Crystal record: Mo3Ti4N7 (C2/m)

Mo3Ti4N7 was modelled from Zr3Ti4N7 (C2/m; itself made from TiN by substitution) by replacing Zr by Mo.

The DFT code relaxed the cell in PBEsol, with the DFT code's soft PAW datasets, plane waves to 420 eV, Gaussian smearing of 0.1 eV. A copy was also relaxed with the machine-learned potential PET-OMAD-S and r2SCAN.

Computing times, on virtual CPUs of a shared Intel Xeon (Granite Rapids) server
Method | k-points | One run
PBEsol | 11×11×4 | 3.5 min on 1 CPU
r2SCAN | 11×11×4 | 3.1 min on 2 CPUs
PET-OMAD-S | n/a | under 1 s on 1 CPU
One run is the wall time to compute the 14-atom cell from scratch, at fixed geometry with those k-points, plus any analysis of its bands, orbitals and charges, which differs between methods.

The density of states is a broadened average over interpolated bands, and can be 20% or more from the value at the Fermi level itself.

The crystal is monoclinic (C2/m). Its primitive cell in extended XYZ format, in Å:
14
Lattice="-0.4305 -1.4751 -4.9851 -0.4305 1.4751 -4.9851 9.0766 0 -0.1372" pbc="T T T"
N 0.742 0 -7.95
N 3.553 0 -3.547
N 5.749 0 -9.326
N -0.431 0 -4.985
N 2.466 0 -0.781
N 4.663 0 -6.561
N 7.473 0 -2.158
Ti 1.695 0 -4.38
Ti 6.52 0 -5.728
Ti 2.681 0 -7.057
Ti 5.534 0 -3.051
Mo 7.774 0 -8.497
Mo 4.538 0 -0.069
Mo 0.442 0 -1.611

Method | Formation energy (eV/atom) | Volume per atom (Å³) | Bulk modulus (GPa) | Density of states within 0.4 eV of E_F (states/eV per atom)
PBEsol | −1.282 | 9.55 | n/a | 0.39
PET-OMAD-S | −1.288 | 9.57 | 279 | n/a
r2SCAN | −1.270 | 9.75 | n/a | 0.34

It has no band gap in PBEsol, and the states at the Fermi level are mainly Ti d and Mo d.

At 0 K, PET-OMAD-S finds it unstable, with imaginary vibration in a supercell of 56 atoms (down to 205i cm⁻¹).